Relaxed structures: CoPtNi2Si4

Biaxial strain was applied to CoPtNi2Si4 in the (001) plane. Positive strain is tensile. Indices refer to the conventional cell of the ordered crystal (Pm). The atoms and the rest of the lattice relaxed, so that the only stress is the imposed one.

CoPtNi2Si4 (Pm), relaxed in r2SCAN (VASP):
{"group": "Pm", "cell": {"a": 5.186, "b": 3.384, "c": 5.738, "beta": 90.43}, "sites": [["Co", "1a", 0.5088, 0, 0.306], ["Ni", "1a", 0.0049, 0, 0.1974], ["Ni", "1b", 0.4967, 0.5, 0.6881], ["Pt", "1b", 0.9977, 0.5, 0.8096], ["Si", "1a", 0.1936, 0, 0.5655], ["Si", "1a", 0.6636, 0, 0.9307], ["Si", "1b", 0.3303, 0.5, 0.098], ["Si", "1b", 0.8045, 0.5, 0.4047]]}

CoPtNi2Si4 (Pm), -2% biaxial strain in the (001) plane, relaxed in r2SCAN (VASP):
{"group": "Pm", "cell": {"a": 5.083, "b": 3.316, "c": 5.841, "beta": 90.49}, "sites": [["Co", "1a", 0.5096, 0, 0.3047], ["Ni", "1a", 0.0059, 0, 0.1977], ["Ni", "1b", 0.4967, 0.5, 0.6883], ["Pt", "1b", 0.9975, 0.5, 0.8088], ["Si", "1a", 0.1938, 0, 0.5617], ["Si", "1a", 0.6626, 0, 0.934], ["Si", "1b", 0.3282, 0.5, 0.0967], ["Si", "1b", 0.8057, 0.5, 0.4081]]}

CoPtNi2Si4 (Pm), -2% biaxial strain in the (001) plane, relaxed in PBEsol (VASP):
{"group": "Pm", "cell": {"a": 5.076, "b": 3.312, "c": 5.815, "beta": 90.5}, "sites": [["Co", "1a", 0.5109, 0, 0.3058], ["Ni", "1a", 0.007, 0, 0.1957], ["Ni", "1b", 0.496, 0.5, 0.6871], ["Pt", "1b", 0.9967, 0.5, 0.8102], ["Si", "1a", 0.194, 0, 0.5627], ["Si", "1a", 0.6621, 0, 0.9322], ["Si", "1b", 0.3269, 0.5, 0.0996], ["Si", "1b", 0.8064, 0.5, 0.4066]]}

CoPtNi2Si4 (Pm), -1% biaxial strain in the (001) plane, relaxed in r2SCAN (VASP):
{"group": "Pm", "cell": {"a": 5.135, "b": 3.35, "c": 5.789, "beta": 90.46}, "sites": [["Co", "1a", 0.5092, 0, 0.3053], ["Ni", "1a", 0.0055, 0, 0.1975], ["Ni", "1b", 0.4966, 0.5, 0.6882], ["Pt", "1b", 0.9975, 0.5, 0.8092], ["Si", "1a", 0.1937, 0, 0.5636], ["Si", "1a", 0.6631, 0, 0.9324], ["Si", "1b", 0.3293, 0.5, 0.0973], ["Si", "1b", 0.8051, 0.5, 0.4064]]}

CoPtNi2Si4 (Pm), -1% biaxial strain in the (001) plane, relaxed in PBEsol (VASP):
{"group": "Pm", "cell": {"a": 5.127, "b": 3.346, "c": 5.758, "beta": 90.47}, "sites": [["Co", "1a", 0.5108, 0, 0.3066], ["Ni", "1a", 0.0068, 0, 0.1954], ["Ni", "1b", 0.4957, 0.5, 0.687], ["Pt", "1b", 0.9964, 0.5, 0.8107], ["Si", "1a", 0.1939, 0, 0.5648], ["Si", "1a", 0.6626, 0, 0.9304], ["Si", "1b", 0.3279, 0.5, 0.1004], ["Si", "1b", 0.8059, 0.5, 0.4047]]}

CoPtNi2Si4 (Pm), +1% biaxial strain in the (001) plane, relaxed in r2SCAN (VASP):
{"group": "Pm", "cell": {"a": 5.238, "b": 3.417, "c": 5.686, "beta": 90.41}, "sites": [["Co", "1a", 0.5083, 0, 0.3067], ["Ni", "1a", 0.004, 0, 0.1972], ["Ni", "1b", 0.497, 0.5, 0.688], ["Pt", "1b", 0.998, 0.5, 0.8101], ["Si", "1a", 0.1935, 0, 0.5673], ["Si", "1a", 0.664, 0, 0.9291], ["Si", "1b", 0.3314, 0.5, 0.0988], ["Si", "1b", 0.8039, 0.5, 0.4029]]}

CoPtNi2Si4 (Pm), +1% biaxial strain in the (001) plane, relaxed in PBEsol (VASP):
{"group": "Pm", "cell": {"a": 5.231, "b": 3.414, "c": 5.648, "beta": 90.41}, "sites": [["Co", "1a", 0.5102, 0, 0.3081], ["Ni", "1a", 0.006, 0, 0.1949], ["Ni", "1b", 0.4955, 0.5, 0.6866], ["Pt", "1b", 0.9963, 0.5, 0.8116], ["Si", "1a", 0.1938, 0, 0.5689], ["Si", "1a", 0.6636, 0, 0.9267], ["Si", "1b", 0.3298, 0.5, 0.1022], ["Si", "1b", 0.8048, 0.5, 0.4009]]}

CoPtNi2Si4 (Pm), +2% biaxial strain in the (001) plane, relaxed in r2SCAN (VASP):
{"group": "Pm", "cell": {"a": 5.29, "b": 3.451, "c": 5.636, "beta": 90.39}, "sites": [["Co", "1a", 0.5077, 0, 0.3074], ["Ni", "1a", 0.0029, 0, 0.197], ["Ni", "1b", 0.4972, 0.5, 0.6878], ["Pt", "1b", 0.9984, 0.5, 0.8105], ["Si", "1a", 0.1935, 0, 0.5692], ["Si", "1a", 0.6644, 0, 0.9274], ["Si", "1b", 0.3325, 0.5, 0.0995], ["Si", "1b", 0.8033, 0.5, 0.4012]]}

CoPtNi2Si4 (Pm), +2% biaxial strain in the (001) plane, relaxed in PBEsol (VASP):
{"group": "Pm", "cell": {"a": 5.283, "b": 3.447, "c": 5.594, "beta": 90.4}, "sites": [["Co", "1a", 0.5099, 0, 0.309], ["Ni", "1a", 0.0054, 0, 0.1947], ["Ni", "1b", 0.4955, 0.5, 0.6864], ["Pt", "1b", 0.9965, 0.5, 0.812], ["Si", "1a", 0.1939, 0, 0.571], ["Si", "1a", 0.664, 0, 0.9248], ["Si", "1b", 0.3306, 0.5, 0.1034], ["Si", "1b", 0.8042, 0.5, 0.3988]]}

CoPtNi2Si4 (Pm), +2% biaxial strain in the (001) plane, other dimensions held, relaxed in r2SCAN (VASP):
{"group": "Pm", "cell": {"a": 5.29, "b": 3.451, "c": 5.737, "beta": 90.44}, "sites": [["Co", "1a", 0.5066, 0, 0.3053], ["Ni", "1a", 0.0023, 0, 0.1986], ["Ni", "1b", 0.4983, 0.5, 0.6888], ["Pt", "1b", 0.9996, 0.5, 0.809], ["Si", "1a", 0.1943, 0, 0.5677], ["Si", "1a", 0.666, 0, 0.9295], ["Si", "1b", 0.3307, 0.5, 0.0977], ["Si", "1b", 0.8021, 0.5, 0.4035]]}

CoPtNi2Si4 (Pm), +2% biaxial strain in the (001) plane, other dimensions held, relaxed in PBEsol (VASP):
{"group": "Pm", "cell": {"a": 5.283, "b": 3.447, "c": 5.703, "beta": 90.45}, "sites": [["Co", "1a", 0.5085, 0, 0.3067], ["Ni", "1a", 0.0046, 0, 0.1962], ["Ni", "1b", 0.4968, 0.5, 0.6874], ["Pt", "1b", 0.9977, 0.5, 0.8106], ["Si", "1a", 0.1947, 0, 0.5693], ["Si", "1a", 0.6659, 0, 0.9272], ["Si", "1b", 0.3289, 0.5, 0.1012], ["Si", "1b", 0.8029, 0.5, 0.4013]]}
